Relaxed structures: Ga2PAs

One point defect at a time was put into Ga2PAs: Ga vacancy (next to 1 As and 3 P); P vacancy; F interstitial. The perfect cell has 28 atoms. Its lattice was held, and the atoms relaxed.

A neutral Ga vacancy (next to 1 As and 3 P) in Ga2PAs (R3m), 28-atom cell, relaxed in PBEsol (VASP):
{"group": "R3", "cell": {"a": 10.38, "c": 19.232}, "sites": [["As", "3a", 0, 0, 0.6793], ["As", "9b", 0.048, 0.2395, 0.3272], ["As", "9b", 0.1426, 0.7131, 0.661], ["Ga", "3a", 0, 0, 0.2818], ["Ga", "9b", 0.0448, 0.2424, 0.4563], ["Ga", "9b", 0.0467, 0.2367, 0.9441], ["Ga", "9b", 0.1438, 0.7202, 0.7902], ["Ga", "9b", 0.1501, 0.7111, 0.2848], ["P", "3a", 0, 0, 0.1599], ["P", "9b", 0.0444, 0.2244, 0.8222], ["P", "9b", 0.142, 0.7112, 0.161]]}

A neutral P vacancy in Ga2PAs (R3m), 28-atom cell, spin-polarized, relaxed in PBEsol (VASP):
{"group": "R3", "cell": {"a": 10.38, "c": 19.232}, "sites": [["As", "3a", 0, 0, 0.3776], ["As", "9b", 0.0443, 0.2222, 0.0365], ["As", "9b", 0.1445, 0.712, 0.3796], ["Ga", "3a", 0, 0, 0.504], ["Ga", "3a", 0, 0, 0.9597], ["Ga", "9b", 0.045, 0.24, 0.6659], ["Ga", "9b", 0.0453, 0.2334, 0.1666], ["Ga", "9b", 0.1432, 0.7166, 0.0009], ["Ga", "9b", 0.1441, 0.714, 0.5086], ["P", "9b", 0.0443, 0.2386, 0.5425], ["P", "9b", 0.1426, 0.7124, 0.8774]]}

A neutral F interstitial in Ga2PAs (R3m), 28-atom cell, relaxed in PBEsol (VASP):
{"group": "R3", "cell": {"a": 10.38, "c": 19.232}, "sites": [["As", "3a", 0, 0, 0.9458], ["As", "9b", 0.0465, 0.242, 0.6121], ["As", "9b", 0.1425, 0.7113, 0.9481], ["F", "3a", 0, 0, 0.7027], ["Ga", "3a", 0, 0, 0.0733], ["Ga", "3a", 0, 0, 0.5706], ["Ga", "9b", 0.0439, 0.2348, 0.2324], ["Ga", "9b", 0.0444, 0.2248, 0.7393], ["Ga", "9b", 0.1404, 0.7133, 0.5686], ["Ga", "9b", 0.1483, 0.7203, 0.0758], ["P", "3a", 0, 0, 0.4475], ["P", "9b", 0.0414, 0.2361, 0.1109], ["P", "9b", 0.1352, 0.7151, 0.448]]}
